Relaxed structures: Sr2LuInTe4

Hydrostatic pressure was applied to Sr2LuInTe4. The atoms and the lattice relaxed at each pressure.

Sr2LuInTe4 (P2/m), at 1 GPa, relaxed in r2SCAN (VASP):
{"group": "P2/m", "cell": {"a": 7.747, "b": 4.557, "c": 8.143, "beta": 108.63}, "sites": [["In", "1g", 0.5, 0, 0.5], ["Lu", "1e", 0.5, 0.5, 0], ["Sr", "1a", 0, 0, 0], ["Sr", "1f", 0, 0.5, 0.5], ["Te", "2m", 0.2724, 0, 0.7704], ["Te", "2n", 0.264, 0.5, 0.2346]]}

Sr2LuInTe4 (P2/m), at 1 GPa, relaxed in PBEsol (GPAW):
{"group": "P2/m", "cell": {"a": 7.601, "b": 4.469, "c": 8.032, "beta": 108.69}, "sites": [["In", "1g", 0.5, 0, 0.5], ["Lu", "1e", 0.5, 0.5, 0], ["Sr", "1a", 0, 0, 0], ["Sr", "1f", 0, 0.5, 0.5], ["Te", "2m", 0.2742, 0, 0.769], ["Te", "2n", 0.2668, 0.5, 0.238]]}

Sr2LuInTe4 (P2/m), at 2 GPa, relaxed in r2SCAN (VASP):
{"group": "P2/m", "cell": {"a": 7.678, "b": 4.524, "c": 8.087, "beta": 108.68}, "sites": [["In", "1g", 0.5, 0, 0.5], ["Lu", "1e", 0.5, 0.5, 0], ["Sr", "1a", 0, 0, 0], ["Sr", "1f", 0, 0.5, 0.5], ["Te", "2m", 0.2722, 0, 0.7694], ["Te", "2n", 0.2644, 0.5, 0.236]]}

Sr2LuInTe4 (P2/m), at 2 GPa, relaxed in PBEsol (GPAW):
{"group": "P2/m", "cell": {"a": 7.554, "b": 4.414, "c": 7.972, "beta": 108.7}, "sites": [["In", "1g", 0.5, 0, 0.5], ["Lu", "1e", 0.5, 0.5, 0], ["Sr", "1a", 0, 0, 0], ["Sr", "1f", 0, 0.5, 0.5], ["Te", "2m", 0.2739, 0, 0.7678], ["Te", "2n", 0.2672, 0.5, 0.2396]]}

Sr2LuInTe4 (P2/m), at 3 GPa, relaxed in r2SCAN (VASP):
{"group": "P2/m", "cell": {"a": 7.619, "b": 4.486, "c": 8.038, "beta": 108.68}, "sites": [["In", "1g", 0.5, 0, 0.5], ["Lu", "1e", 0.5, 0.5, 0], ["Sr", "1a", 0, 0, 0], ["Sr", "1f", 0, 0.5, 0.5], ["Te", "2m", 0.2721, 0, 0.7685], ["Te", "2n", 0.2647, 0.5, 0.2373]]}

Sr2LuInTe4 (P2/m), at 3 GPa, relaxed in PBEsol (GPAW):
{"group": "P2/m", "cell": {"a": 7.498, "b": 4.377, "c": 7.929, "beta": 108.67}, "sites": [["In", "1g", 0.5, 0, 0.5], ["Lu", "1e", 0.5, 0.5, 0], ["Sr", "1a", 0, 0, 0], ["Sr", "1f", 0, 0.5, 0.5], ["Te", "2m", 0.2736, 0, 0.7669], ["Te", "2n", 0.2675, 0.5, 0.2407]]}
